Relaxed structures: Co4SiGe3

The amount of Zn in strained Co4SiGe3 was varied, by putting it in place of one Co atom (next to 6 Co, 6 Ge and 1 Si) in cells of 32, 16 and 8 atoms. In each cell the atoms and the lattice normal to the strained plane relaxed.

Co4SiGe3 (R3), under +1% of biaxial strain in the (0001) plane ({111} on the underlying cubic axes), relaxed in PBE (VASP):
{"group": "R3", "cell": {"a": 6.568, "c": 7.845}, "sites": [["Co", "3a", 0, 0, 0.8686], ["Co", "9b", 0.0942, 0.6864, 0.0423], ["Ge", "9b", 0.0463, 0.2751, 0.6141], ["Si", "3a", 0, 0, 0.1619]]}

Zn substituting for Co (next to 6 Co, 6 Ge and 1 Si) in Co4SiGe3 (R3), under +1% of biaxial strain in the (0001) plane ({111} on the underlying cubic axes), 6.25% Zn, spin-polarized, relaxed in PBE (VASP):
{"group": "R3", "cell": {"a": 13.136, "c": 7.937}, "sites": [["Co", "9b", 0.0011, 0.4977, 0.8695], ["Co", "9b", 0.01, 0.1323, 0.3766], ["Co", "9b", 0.0131, 0.6315, 0.3777], ["Co", "9b", 0.0375, 0.2097, 0.7123], ["Co", "9b", 0.1833, 0.4682, 0.7095], ["Ge", "9b", 0.0501, 0.3538, 0.9484], ["Ge", "9b", 0.057, 0.8511, 0.9531], ["Ge", "9b", 0.1426, 0.12, 0.6022], ["Ge", "9b", 0.1435, 0.694, 0.9453], ["Si", "3a", 0, 0, 0.1714], ["Si", "9b", 0.168, 0.3361, 0.4968], ["Zn", "3a", 0, 0, 0.8545]]}

Zn substituting for Co (next to 6 Co, 6 Ge and 1 Si) in Co4SiGe3 (R3), under +1% of biaxial strain in the (0001) plane ({111} on the underlying cubic axes), 12.5% Zn, relaxed in PBE (VASP):
{"group": "R3", "cell": {"a": 6.568, "c": 16.05}, "sites": [["Co", "3a", 0, 0, 0.0646], ["Co", "9b", 0.0825, 0.4094, 0.9761], ["Co", "9b", 0.0977, 0.3877, 0.4785], ["Ge", "9b", 0.028, 0.7716, 0.1913], ["Ge", "9b", 0.0467, 0.7623, 0.6981], ["Si", "3a", 0, 0, 0.4136], ["Si", "3a", 0, 0, 0.9175], ["Zn", "3a", 0, 0, 0.572]]}

Zn substituting for Co (next to 6 Co, 6 Ge and 1 Si) in Co4SiGe3 (R3), under +1% of biaxial strain in the (0001) plane ({111} on the underlying cubic axes), 25% Zn, relaxed in PBE (VASP):
{"group": "R3", "cell": {"a": 6.568, "c": 8.199}, "sites": [["Co", "9b", 0.0369, 0.7516, 0.6197], ["Ge", "9b", 0.0943, 0.403, 0.0603], ["Si", "3a", 0, 0, 0.8224], ["Zn", "3a", 0, 0, 0.1377]]}
